Computed properties of Hf2Ta3Nb3C8 (Cm)

The starting structure is that of ZrNb3C4 (R-3m), with half of the Nb replaced by Ta and Zr replaced by Hf in one ordered arrangement.

Method
We optimised the atoms and lattice with plane-wave r2SCAN in our DFT code, keeping the symmetry. For comparison we relaxed it with PBE (our DFT code) and the machine-learned potential PET-OMat-S.

Computing times, on virtual CPUs of a shared Intel Xeon (Granite Rapids) server
Method | k-points | One run
r2SCAN (our DFT code) | 9×6×9 | 2.8 min on 8 CPUs
r2SCAN (VASP) | 9×6×9 | not given
PBE (our DFT code) | 9×6×9 | 2.2 min on 8 CPUs
TPSS (VASP) | 9×6×9 | not given
PET-OMat-S | n/a | under 1 s on 1 CPU
One run is the wall time to compute the 16-atom cell from scratch, at fixed geometry with those k-points, plus any analysis of its bands, orbitals and charges, which differs between methods.

The density of states is a broadened average over interpolated bands, and can be 20% or more from the value at the Fermi level itself. The formation energy's elemental references include diamond-cubic C.

Structure
The crystal is monoclinic, Cm (No. 8), with a = 20.913 Å, b = 3.191 Å, c = 5.522 Å, β = 95.1°. Its sites are C 2a (0.4344, 0, 0.810), 2a (0.8111, 0, 0.932), 2a (0.0654, 0, 0.687), 2a (0.6884, 0, 0.563), 2a (0.9346, 0, 0.313), 2a (0.3120, 0, 0.442), 2a (0.5657, 0, 0.190), 2a (0.1885, 0, 0.063); Nb 2a (0.6271, 0, 0.876), 2a (0.7502, 0, 0.249), 2a (0.3723, 0, 0.125); Hf 2a (0.9999, 0, 0.000), 2a (0.5001, 0, 0.500); Ta 2a (0.2499, 0, 0.750), 2a (0.8734, 0, 0.624), 2a (0.1271, 0, 0.375).

Properties
Property | r2SCAN | PBE | PET-OMat-S
Formation energy (eV/atom) | −0.842 | −0.740 | −0.711
Bulk modulus (GPa) | n/a | n/a | 279
Density of states within 0.4 eV of E_F (states/eV per atom) | 0.30 | 0.32 | n/a

Stability
At 0 K, PET-OMat-S finds no imaginary vibration in a supercell of 32 atoms.